Relaxed structures: In6AlP4As3

A uniaxial stress strained In6AlP4As3 along [0001]. Positive strain is tensile. Indices refer to the conventional cell of the ordered crystal (R3m). The atoms and the rest of the lattice relaxed, so that the only stress is the imposed one.

In6AlP4As3 (R3m), -0.5% uniaxial strain along [0001], relaxed in PBEsol (VASP):
{"group": "R3m", "cell": {"a": 4.182, "c": 71.382}, "sites": [["Al", "3a", 0, 0, 0.2854], ["As", "3a", 0, 0, 0.0333], ["As", "3a", 0, 0, 0.1803], ["As", "3a", 0, 0, 0.4637], ["In", "3a", 0, 0, 0.1436], ["In", "3a", 0, 0, 0.427], ["In", "3a", 0, 0, 0.574], ["In", "3a", 0, 0, 0.7132], ["In", "3a", 0, 0, 0.8602], ["In", "3a", 0, 0, 0.9966], ["P", "3a", 0, 0, 0.3184], ["P", "3a", 0, 0, 0.6099], ["P", "3a", 0, 0, 0.7487], ["P", "3a", 0, 0, 0.8957]]}

In6AlP4As3 (R3m), +0.5% uniaxial strain along [0001], relaxed in PBEsol (VASP):
{"group": "R3m", "cell": {"a": 4.172, "c": 72.099}, "sites": [["Al", "3a", 0, 0, 0.2855], ["As", "3a", 0, 0, 0.0332], ["As", "3a", 0, 0, 0.1802], ["As", "3a", 0, 0, 0.4636], ["In", "3a", 0, 0, 0.1437], ["In", "3a", 0, 0, 0.4271], ["In", "3a", 0, 0, 0.5741], ["In", "3a", 0, 0, 0.7133], ["In", "3a", 0, 0, 0.8603], ["In", "3a", 0, 0, 0.9967], ["P", "3a", 0, 0, 0.3183], ["P", "3a", 0, 0, 0.6098], ["P", "3a", 0, 0, 0.7486], ["P", "3a", 0, 0, 0.8956]]}

In6AlP4As3 (R3m), +1% uniaxial strain along [0001], relaxed in PBEsol (VASP):
{"group": "R3m", "cell": {"a": 4.167, "c": 72.458}, "sites": [["Al", "3a", 0, 0, 0.7145], ["As", "3a", 0, 0, 0.5364], ["As", "3a", 0, 0, 0.8199], ["As", "3a", 0, 0, 0.9668], ["In", "3a", 0, 0, 0.0032], ["In", "3a", 0, 0, 0.1397], ["In", "3a", 0, 0, 0.2867], ["In", "3a", 0, 0, 0.4258], ["In", "3a", 0, 0, 0.5729], ["In", "3a", 0, 0, 0.8562], ["P", "3a", 0, 0, 0.1044], ["P", "3a", 0, 0, 0.2514], ["P", "3a", 0, 0, 0.3903], ["P", "3a", 0, 0, 0.6817]]}

In6AlP4As3 (R3m), +1% uniaxial strain along [0001], other dimensions held, relaxed in PBEsol (VASP):
{"group": "R3m", "cell": {"a": 4.177, "c": 72.458}, "sites": [["Al", "3a", 0, 0, 0.2855], ["As", "3a", 0, 0, 0.0332], ["As", "3a", 0, 0, 0.1802], ["As", "3a", 0, 0, 0.4636], ["In", "3a", 0, 0, 0.1437], ["In", "3a", 0, 0, 0.4271], ["In", "3a", 0, 0, 0.5741], ["In", "3a", 0, 0, 0.7133], ["In", "3a", 0, 0, 0.8603], ["In", "3a", 0, 0, 0.9968], ["P", "3a", 0, 0, 0.3183], ["P", "3a", 0, 0, 0.6097], ["P", "3a", 0, 0, 0.7486], ["P", "3a", 0, 0, 0.8956]]}
